Tetragonal BaSrMoWO6 from first principles

This crystal was modelled from BaSrMo2O6 (P4/mmm; itself made from SrMoO3 by substitution) by making a 2 + 2 superlattice of Mo and W (001) planes.

How was it computed?
We optimised the atoms and lattice with plane-wave PBEsol in VASP, keeping the symmetry. For comparison we relaxed it with the machine-learned potential PET-OMat-S.

Computing times, on virtual CPUs of a shared server
Method | k-points | One run
PBEsol (VASP) | 8×8×2 | 3.1 min on 6 CPUs
PET-OMat-S | n/a | under 1 s on 1 CPU
One run is the wall time to compute the 20-atom cell from scratch, at fixed geometry with those k-points, plus any analysis of its bands, orbitals and charges, which differs between methods.

The density of states is a broadened average over interpolated bands, and can be 20% or more from the value at the Fermi level itself.

Where are the atoms?
The crystal is tetragonal, P4/mmm (No. 123), with a = 3.996 Å, c = 15.983 Å. Its sites are O 4i (0, 1/2, 0.3790), 4i (0, 1/2, 0.1217), 1a (0, 0, 0), 1b (0, 0, 1/2), 2g (0, 0, 0.2515); Sr 1c (1/2, 1/2, 0), 1d (1/2, 1/2, 1/2); W 2g (0, 0, 0.3764); Mo 2g (0, 0, 0.1228); Ba 2h (1/2, 1/2, 0.2463).

What is known of its stability?
At 0 K, PET-OMat-S finds it unstable, with imaginary vibration in a supercell of 80 atoms (down to 495i cm⁻¹).

What does the calculation predict?
Property | Method and value
Formation energy (eV/atom) | PBEsol gives −2.511
Volume per atom (Å³) | PBEsol gives 12.76, PET-OMat-S gives 14.04
Bulk modulus (GPa) | PET-OMat-S gives 146
Density of states within 0.4 eV of E_F (states/eV per atom) | PBEsol gives 0.35

It has no band gap in PBEsol, and the states at the Fermi level are mainly Mo d and W d.